Computed properties of Cu3SeSCl2 (C2)

This crystal was modelled from Hg3Se2Cl2 (I213) by replacing Hg by Cu, then replacing 50% of the Se by S in an ordered pattern.

r2SCAN: meta-GGA DFT (VASP), gave the structure
PBEsol: plane-wave DFT (GPAW), relaxed for itself

Computing times, on virtual CPUs of a shared Intel Xeon server
Method | k-points | One run
r2SCAN (VASP) | 5×5×5 | not given
r2SCAN (GPAW) | 5×5×5 | 7.1 min on 8 CPUs
PBEsol (GPAW) | 5×5×5 | 2.6 min on 8 CPUs
v2-sregTM (VASP) | 5×5×5 | not given
One run is the wall time to compute the 14-atom cell from scratch, at fixed geometry with those k-points, plus any analysis of its bands, orbitals and charges, which differs between methods.

The formation energy's elemental references include the S8 molecule. The density of states is a broadened average over interpolated bands, and can be 20% or more from the value at the Fermi level itself.

The crystal is monoclinic (C2). Its primitive cell in extended XYZ format, in Å:
14
Lattice="-4.2066 4.2201 4.2146 4.2066 -4.1909 4.1852 4.2066 4.1909 -4.1852" pbc="T T T"
Cl -1.849 1.893 6.064
Cl 2.357 2.342 2.35
Cl 6.088 -1.858 1.869
Cl 1.882 6.064 -1.854
S 0.221 -0.202 3.957
S 0.221 0.217 0.243
Se 3.977 0.228 -0.207
Se 3.977 -0.214 4.407
Cu 4.2 2.201 0.943
Cu 4.2 -2.186 3.257
Cu 2.01 0.954 4.246
Cu -2.196 3.281 4.169
Cu 3.342 4.198 -2.085
Cu 1.016 4.213 2.115

Method | Formation energy (eV/atom) | Volume per atom (Å³) | Density of states within 0.4 eV of E_F (states/eV per atom)
r2SCAN | −0.305 | 21.23 | 0.83
PBEsol | −0.203 | 20.83 | 0.82

It has no band gap in r2SCAN. The machine-learned potential MACE-MPA-0 has no result, as it relaxes the crystal to another structure.